Y2RuNiGe4 (Amm2)

This crystal was built from Y2FeNiGe4 (Amm2) by replacing Fe by Ru.

Method
Our DFT code relaxed the cell in PBEsol, with our DFT code's soft PAW datasets, plane waves to 420 eV, Gaussian smearing of 0.1 eV. A copy was also relaxed with the hybrid HISS (our DFT code), the machine-learned potential SevenNet-0 and r2SCAN (our DFT code).

Computing times, on virtual CPUs of a shared AMD EPYC server
Method | k-points | One run
PBEsol (our DFT code) | 9×9×9 | 2.3 min on 1 CPU
r2SCAN (our DFT code) | 9×9×9 | 2.2 min on 1 CPU
HISS (our DFT code) | 7×7×7 | 1.7 min on 8 CPUs
SevenNet-0 | n/a | under 1 s on 1 CPU
One run is the wall time to compute the 8-atom cell from scratch, at fixed geometry with those k-points, plus any analysis of its bands, orbitals and charges, which differs between methods.

The properties listed below are for a state with no moment on Ni. HISS tends to make a metal's bands too wide and its moments too large, so a GGA is often nearer to measurement. HISS is a doubly range-separated hybrid on PBE, with exact exchange only at middle range. The density of states is a broadened average over interpolated bands, and can be 20% or more from the value at the Fermi level itself.

Structure
Orthorhombic, Amm2 (No. 38), with a = 4.163 Å, b = 4.107 Å, c = 16.898 Å
Ru 2a (0, 0, 0.2130)
Ni 2b (1/2, 0, 0.5680)
Ge 2a (0, 0, 0.6350), 2a (0, 0, 0.3531), 2b (1/2, 0, 0.4349), 2b (1/2, 0, 0.1373)
Y 2a (0, 0, 0.0016), 2b (1/2, 0, 0.7860)

Properties
Property | PBEsol | HISS | SevenNet-0 | r2SCAN
Formation energy (eV/atom) | −0.690 | n/a | −0.690 | −0.684
Volume per atom (Å³) | 18.06 | 18.10 | 18.70 | 18.43
Bulk modulus (GPa) | 112 | n/a | n/a | 110
Density of states at E_F (states/eV per atom) | 0.52 | 0.32 | n/a | 0.47
Shear modulus (GPa) | 30 | n/a | n/a | 28
Debye temperature from elasticity (K) | 263 | n/a | n/a | 253
Highest phonon at Γ (cm⁻¹) | 302 | n/a | 288 | 294

It has no band gap in PBEsol. It has none in HISS either. VdW-DF2 in the program VASP disagrees on the volume per atom, giving 20.40 Å³.

Stability
At 0 K, PBEsol finds no imaginary vibration at the zone centre, though SevenNet-0 finds it unstable, with imaginary vibration at the zone centre (down to 39i cm⁻¹).